Crystal record: Zr2MoPd (Fm-3m)

This crystal was built from Hf2MoPd (Fm-3m) by replacing Hf by Zr.

Structure relaxed by r2SCAN in our DFT code. Relaxed separately: PBEsol (our DFT code).

Computing times, on virtual CPUs of a shared AMD EPYC server
Method | k-points | One run
r2SCAN (our DFT code) | 9×9×9 | 19 s on 1 CPU
PBEsol (our DFT code) | 9×9×9 | 11 s on 1 CPU
OFR2 (VASP) | 9×9×9 | not given
MS2 (VASP) | 9×9×9 | not given
HSE06 (our DFT code) | 7×7×7 | 43 s on 2 CPUs
One run is the wall time to compute the 4-atom cell from scratch, at fixed geometry with those k-points, plus any analysis of its bands, orbitals and charges, which differs between methods.

The plasma energy is the unscreened one, from the bands' slopes on the Fermi surface, which was sampled on a fine grid of its own, and not on the k-mesh. It is not the plasmon's energy, which is shifted by transitions between bands. Among metals that have been measured, Drude fits to optical data mostly come within 10% of such values for simple and noble metals. They are up to about 40% lower for transition metals and their compounds, and lower still for strongly correlated ones. The resistivity is only the part that phonons cause in a perfect, ordered crystal, by the Boltzmann equation with harmonic phonons and no thermal expansion. ABINIT's is scaled to our DFT code's PBEsol plasma energy. In tests, half of 74 compounds measured 1.1 to 2 times r2SCAN's value, or 1.2 to 2.1 times PBEsol's, in part from their defects. A quarter measured more, carbides often several times as much, and a few about a third less than was computed.

Property | Method and value
Formation energy (eV/atom) | r2SCAN gives −0.357, PBEsol gives −0.368
Volume per atom (Å³) | r2SCAN gives 18.33, PBEsol gives 17.83
Resistivity from phonons at 300 K (mean over directions), in μΩ cm | r2SCAN gives 11.5, PBEsol gives 11.5
Drude plasma energy (mean over directions), in eV | r2SCAN gives 3.61, PBEsol gives 3.74

It has no band gap in r2SCAN, and the states at the Fermi level are mainly Zr d and Mo d. It has none in HSE06 either.

At 0 K, r2SCAN finds no imaginary vibration in a supercell of 256 atoms.

{"space_group": "Fm-3m (No. 225)", "abc_angstrom": [6.644, 6.644, 6.644], "angles": [90, 90, 90], "sites": [["Mo", "4a", 0, 0, 0], ["Pd", "4b", 0, 0, 0.5], ["Zr", "8c", 0.25, 0.25, 0.25]]}